Relaxed structures: Na2GaAlO4

One point defect at a time was put into Na2GaAlO4: O vacancy (next to 2 Al and 1 Ga); Ga-on-Al antisite. The perfect cell has 32 atoms. Its lattice was held, and the atoms relaxed.

A neutral O vacancy (next to 2 Al and 1 Ga) in Na2GaAlO4 (C2/m), 32-atom cell, relaxed in PBEsol (VASP):
31
Lattice="-5.3917 -4.3961 -0.0617 -4.5304 1.4654 -5.0753 0.8614 -5.8615 -5.0137" pbc="T T T"
Na -6.531 -5.825 -8.863
O -8.299 -7.283 -8.37
Ga -4.111 -7.314 -7.582
Ga -4.11 -1.479 -7.58
Ga -3.918 -4.397 -7.311
O -5.265 -8.803 -6.896
O -5.306 -5.893 -6.855
O -5.315 -2.891 -6.853
Na -7.029 -7.315 -6.38
Na -7.034 -4.394 -6.388
Na -1.602 -5.904 -6.31
O -8.759 -2.932 -5.768
O -3.401 -7.328 -5.698
O -3.4 -1.46 -5.7
Al -4.543 -8.834 -5.055
Al -4.61 -5.95 -5.076
Al -4.617 -2.841 -5.077
Al -4.541 0.041 -5.055
O -5.713 -7.351 -4.458
O -5.629 -4.397 -4.518
O -5.71 -1.44 -4.454
O -0.263 -5.861 -4.398
Na -7.437 -2.927 -3.853
Na -1.992 -4.429 -3.772
Na -2.037 -1.476 -3.811
O -3.79 -5.851 -3.328
O -3.787 -2.944 -3.329
O -3.763 -0.041 -3.292
Ga -4.947 -4.396 -2.584
O -0.734 -1.459 -1.824
Na -2.532 -2.907 -1.295

A neutral Ga-on-Al antisite in Na2GaAlO4 (C2/m), 32-atom cell, relaxed in PBEsol (VASP):
{"group": "P-1", "cell": {"a": 6.957, "b": 6.959, "c": 7.761, "alpha": 76.12, "beta": 66.61, "gamma": 67.79}, "sites": [["Al", "1f", 0.5, 0, 0.5], ["Al", "2i", 0.2515, 0.2492, 0.2511], ["Ga", "1c", 0, 0.5, 0], ["Ga", "2i", 0.126, 0.3743, 0.6231], ["Ga", "2i", 0.3767, 0.1232, 0.8743], ["Na", "2i", 0.066, 0.9368, 0.8094], ["Na", "2i", 0.1851, 0.812, 0.4367], ["Na", "2i", 0.3129, 0.69, 0.0607], ["Na", "2i", 0.4351, 0.56, 0.6889], ["O", "2i", 0.0587, 0.6374, 0.7322], ["O", "2i", 0.0593, 0.2406, 0.8908], ["O", "2i", 0.1931, 0.1149, 0.5095], ["O", "2i", 0.1944, 0.502, 0.3542], ["O", "2i", 0.3054, 0.9989, 0.1452], ["O", "2i", 0.3167, 0.3796, 0.9904], ["O", "2i", 0.4419, 0.8651, 0.7591], ["O", "2i", 0.4445, 0.2518, 0.6047]]}
